Relaxed structures: RhNiAs

Films of RhNiAs were cut with (001) or (100) faces. Each has the bulk's composition, and bare surfaces. The in-plane lattice was held at the bulk's, and all atoms relaxed.

The (001) surface of RhNiAs (P4/nmm), 12.2 Å film, relaxed in PBEsol:
12
Lattice="3.5567 0 0 0 3.5567 0 0 0 23.5267" pbc="T T F"
Rh 1.778 0 6.672
As 0 1.778 7.079
Ni 0 0 8.707
Ni 1.778 1.778 8.707
As 1.778 0 10.243
Rh 0 1.778 10.919
Rh 1.778 0 12.607
As 0 1.778 13.284
Ni 0 0 14.82
Ni 1.778 1.778 14.82
As 1.778 0 16.448
Rh 0 1.778 16.855

The (001) surface of RhNiAs (P4/nmm), 12.2 Å film, relaxed in r2SCAN:
12
Lattice="3.5843 0 0 0 3.5843 0 0 0 23.5267" pbc="T T F"
Rh 1.792 0 6.679
As 0 1.792 7.087
Ni 0 0 8.705
Ni 1.792 1.792 8.705
As 1.792 0 10.236
Rh 0 1.792 10.919
Rh 1.792 0 12.607
As 0 1.792 13.29
Ni 0 0 14.821
Ni 1.792 1.792 14.821
As 1.792 0 16.439
Rh 0 1.792 16.848

The (100) surface of RhNiAs (P4/nmm), 12.4 Å film, relaxed in PBEsol:
21
Lattice="3.5567 0 0 0 6.1076 0 0 0 23.67" pbc="T T F"
As 0 4.571 6.459
Ni 1.778 6.046 6.541
Rh 0 2.204 6.782
As 1.778 1.544 8.249
Rh 1.778 3.948 8.272
Ni 0 6.07 8.287
Ni 1.778 0.03 10.052
Rh 0 2.209 10.062
As 0 4.576 10.057
Ni 0 0 11.835
As 1.778 1.548 11.835
Rh 1.778 3.911 11.835
Ni 1.778 0.03 13.618
Rh 0 2.209 13.608
As 0 4.576 13.613
As 1.778 1.544 15.421
Rh 1.778 3.948 15.398
Ni 0 6.07 15.383
Rh 0 2.204 16.888
Ni 1.778 6.046 17.129
As 0 4.571 17.211

The (100) surface of RhNiAs (P4/nmm), 12.4 Å film, relaxed in r2SCAN:
21
Lattice="3.5843 0 0 0 6.11 0 0 0 23.67" pbc="T T F"
As 0 4.577 6.43
Ni 1.792 6.035 6.508
Rh 0 2.203 6.738
As 1.792 1.542 8.211
Rh 1.792 3.945 8.252
Ni 0 6.074 8.261
Ni 1.792 0.036 10.034
As 0 4.586 10.045
Rh 0 2.211 10.06
Ni 0 0 11.835
As 1.792 1.545 11.835
Rh 1.792 3.917 11.835
Ni 1.792 0.036 13.636
Rh 0 2.211 13.61
As 0 4.586 13.625
Rh 1.792 3.945 15.418
Ni 0 6.074 15.409
As 1.792 1.542 15.459
Rh 0 2.203 16.932
As 0 4.577 17.24
Ni 1.792 6.035 17.162
